Relaxed structures: GeTe

In a sheet of GeTe, a fraction x of the Te atoms was replaced by Se. Every composition used one cell of 16 atoms with 8 of these sites, and the atoms and the in-plane lattice relaxed.

A sheet of Ge8Te5Se3, relaxed in PBE (GPAW):
16
Lattice="0 -8.6926 0 8.2855 4.3463 0 0 0 15.9458" pbc="T T F"
Te 3.094 -4.488 6.452
Te 7.25 -0.164 6.487
Te 3.12 -0.142 6.452
Se 7.25 -4.409 6.663
Ge 1.041 -2.548 6.743
Ge 5.174 1.798 6.743
Ge 0.947 -6.977 6.832
Ge 5.267 -2.63 6.832
Ge 3.246 -4.837 9.171
Ge 7.25 -4.824 9.166
Ge 2.968 -0.491 9.171
Ge 7.25 -0.412 9.224
Se 1.031 -2.25 9.254
Se 5.183 2.096 9.254
Te 1.033 -6.675 9.561
Te 5.181 -2.329 9.561

A sheet of Ge2TeSe, relaxed in PBE (GPAW):
16
Lattice="-0.0103 -8.6747 0 8.2313 4.347 0 0 0 15.9149" pbc="T T F"
Te 3.096 -0.149 6.401
Te 7.189 -0.152 6.452
Se 7.191 -4.401 6.632
Se 3.094 -4.402 6.667
Ge 1.145 -2.622 6.745
Ge 5.141 1.809 6.682
Ge 0.894 -6.984 6.785
Ge 5.131 -2.657 6.824
Ge 7.184 -4.814 9.133
Ge 2.954 -0.474 9.131
Ge 3.201 -4.784 9.171
Se 1.035 -2.247 9.247
Ge 7.198 -0.384 9.188
Se 5.145 2.1 9.196
Te 1.013 -6.657 9.512
Te 5.151 -2.305 9.554

A sheet of Ge4TeSe3, relaxed in PBE (GPAW):
16
Lattice="0.004 -8.6123 0 8.0798 4.3024 0 0 0 15.8531" pbc="T T F"
Te 7.066 -0.156 6.378
Se 3.036 -4.397 6.608
Se 7.066 -4.383 6.616
Se 3.031 -0.1 6.65
Ge 0.993 -6.936 6.735
Ge 1.124 -2.575 6.688
Ge 4.936 1.724 6.686
Ge 5.077 -2.65 6.79
Ge 3.058 -4.781 9.119
Ge 7.053 -4.796 9.117
Ge 7.186 -0.447 9.11
Se 1.006 -6.554 9.245
Se 1.015 -2.251 9.203
Ge 2.92 -0.422 9.167
Se 5.046 2.071 9.195
Te 5.06 -2.296 9.519
